Relaxed structures: CeCoSb2

Biaxial strain was applied to CeCoSb2 in the (110) plane. Positive strain is tensile. The atoms and the rest of the lattice relaxed, so that the only stress is the imposed one.

CeCoSb2 (P4/nmm), spin-polarized, relaxed in PBEsol (VASP):
{"group": "P4/nmm", "origin": 2, "cell": {"a": 4.315, "c": 9.361}, "sites": [["Ce", "2c", 0.25, 0.25, 0.7672], ["Co", "2a", 0.25, 0.75, 0], ["Sb", "2b", 0.25, 0.75, 0.5], ["Sb", "2c", 0.25, 0.25, 0.1448]]}

CeCoSb2 (P4/nmm), -1.6% biaxial strain in the (110) plane, spin-polarized, relaxed in PBEsol (VASP):
{"group": "Cmme", "cell": {"a": 6.004, "b": 6.154, "c": 9.211}, "sites": [["Ce", "4g", 0, 0.25, 0.2327], ["Co", "4a", 0.25, 0, 0], ["Sb", "4b", 0.25, 0, 0.5], ["Sb", "4g", 0, 0.25, 0.8525]]}

CeCoSb2 (P4/nmm), -0.8% biaxial strain in the (110) plane, spin-polarized, relaxed in PBEsol (VASP):
{"group": "Cmme", "cell": {"a": 6.053, "b": 6.127, "c": 9.286}, "sites": [["Ce", "4g", 0, 0.25, 0.2327], ["Co", "4a", 0.25, 0, 0], ["Sb", "4b", 0.25, 0, 0.5], ["Sb", "4g", 0, 0.25, 0.8538]]}

CeCoSb2 (P4/nmm), +0.8% biaxial strain in the (110) plane, spin-polarized, relaxed in PBEsol (VASP):
{"group": "Cmme", "cell": {"a": 6.078, "b": 6.151, "c": 9.436}, "sites": [["Ce", "4g", 0, 0.25, 0.7672], ["Co", "4a", 0.25, 0, 0], ["Sb", "4b", 0.25, 0, 0.5], ["Sb", "4g", 0, 0.25, 0.1433]]}

CeCoSb2 (P4/nmm), +1.6% biaxial strain in the (110) plane, spin-polarized, relaxed in PBEsol (VASP):
{"group": "Cmme", "cell": {"a": 6.055, "b": 6.199, "c": 9.511}, "sites": [["Ce", "4g", 0, 0.25, 0.7671], ["Co", "4a", 0.25, 0, 0], ["Sb", "4b", 0.25, 0, 0.5], ["Sb", "4g", 0, 0.25, 0.1419]]}

CeCoSb2 (P4/nmm), +1.6% biaxial strain in the (110) plane, other dimensions held, spin-polarized, relaxed in PBEsol (VASP):
{"group": "Cmme", "cell": {"a": 6.102, "b": 6.199, "c": 9.511}, "sites": [["Ce", "4g", 0, 0.25, 0.7676], ["Co", "4a", 0.25, 0, 0], ["Sb", "4b", 0.25, 0, 0.5], ["Sb", "4g", 0, 0.25, 0.1415]]}
